Relaxed structures: Al

In pure Al, every Al atom was replaced by Cu or Pt. Each began in the structure of Al, and the atoms and the lattice relaxed within its symmetry.

Al (Fm-3m), relaxed in vdW-DF-C09 (SIESTA):
{"group": "Fm-3m", "cell": {"a": 4.032}, "sites": [["Al", "4a", 0, 0, 0]]}

Cu (Fm-3m), relaxed in vdW-DF-C09 (SIESTA):
{"group": "Fm-3m", "cell": {"a": 3.561}, "sites": [["Cu", "4a", 0, 0, 0]]}
